Relaxed structures: TaB2

Shear strain was applied to TaB2 between [0001] and [11-20]. The strain is the decrease of the right angle between them, in hundredths of a radian. Only the atoms relaxed in the strained cells.

TaB2 (P6/mmm), relaxed in r2SCAN+rVV10 (VASP):
{"group": "P6/mmm", "cell": {"a": 3.092, "c": 3.302}, "sites": [["B", "2d", "1/3", "2/3", 0.5], ["Ta", "1a", 0, 0, 0]]}

TaB2 (P6/mmm), relaxed in r2SCAN-L (VASP):
{"group": "P6/mmm", "cell": {"a": 3.087, "c": 3.336}, "sites": [["B", "2d", "1/3", "2/3", 0.5], ["Ta", "1a", 0, 0, 0]]}

TaB2 (P6/mmm), +1.2% shear strain between [0001] and [11-20], relaxed in r2SCAN (VASP):
{"group": "C2/m", "cell": {"a": 3.094, "b": 5.359, "c": 3.308, "beta": 90.69}, "sites": [["B", "4h", 0, "1/3", 0.5], ["Ta", "2a", 0, 0, 0]]}

TaB2 (P6/mmm), +1.2% shear strain between [0001] and [11-20], relaxed in PBEsol (GPAW):
{"group": "C2/m", "cell": {"a": 3.088, "b": 5.348, "c": 3.285, "beta": 90.69}, "sites": [["B", "4h", 0, 0.3333, 0.5], ["Ta", "2a", 0, 0, 0]]}

TaB2 (P6/mmm), +1.2% shear strain between [0001] and [11-20], relaxed in r2SCAN-L (VASP):
{"group": "C2/m", "cell": {"a": 3.087, "b": 5.347, "c": 3.336, "beta": 90.69}, "sites": [["B", "4h", 0, 0.3333, 0.5], ["Ta", "2a", 0, 0, 0]]}

TaB2 (P6/mmm), +2.4% shear strain between [0001] and [11-20], relaxed in r2SCAN (VASP):
{"group": "C2/m", "cell": {"a": 3.094, "b": 5.359, "c": 3.308, "beta": 91.38}, "sites": [["B", "4h", 0, 0.3333, 0.5], ["Ta", "2a", 0, 0, 0]]}

TaB2 (P6/mmm), +2.4% shear strain between [0001] and [11-20], relaxed in PBEsol (GPAW):
{"group": "C2/m", "cell": {"a": 3.088, "b": 5.348, "c": 3.285, "beta": 91.38}, "sites": [["B", "4h", 0, 0.3333, 0.5], ["Ta", "2a", 0, 0, 0]]}

TaB2 (P6/mmm), +2.4% shear strain between [0001] and [11-20], relaxed in r2SCAN-L (VASP):
{"group": "C2/m", "cell": {"a": 3.087, "b": 5.347, "c": 3.336, "beta": 91.38}, "sites": [["B", "4h", 0, 0.3333, 0.5], ["Ta", "2a", 0, 0, 0]]}

TaB2 (P6/mmm), +3.6% shear strain between [0001] and [11-20], relaxed in r2SCAN (VASP):
{"group": "C2/m", "cell": {"a": 3.094, "b": 5.359, "c": 3.309, "beta": 92.06}, "sites": [["B", "4h", 0, 0.3333, 0.5], ["Ta", "2a", 0, 0, 0]]}

TaB2 (P6/mmm), +3.6% shear strain between [0001] and [11-20], relaxed in PBEsol (GPAW):
{"group": "C2/m", "cell": {"a": 3.088, "b": 5.348, "c": 3.285, "beta": 92.06}, "sites": [["B", "4h", 0, 0.3332, 0.5], ["Ta", "2a", 0, 0, 0]]}

TaB2 (P6/mmm), +3.6% shear strain between [0001] and [11-20], relaxed in r2SCAN+rVV10 (VASP):
{"group": "C2/m", "cell": {"a": 3.093, "b": 5.356, "c": 3.302, "beta": 92.06}, "sites": [["B", "4h", 0, 0.3333, 0.5], ["Ta", "2a", 0, 0, 0]]}

TaB2 (P6/mmm), +3.6% shear strain between [0001] and [11-20], relaxed in r2SCAN-L (VASP):
{"group": "C2/m", "cell": {"a": 3.088, "b": 5.347, "c": 3.337, "beta": 92.06}, "sites": [["B", "4h", 0, 0.3332, 0.5], ["Ta", "2a", 0, 0, 0]]}
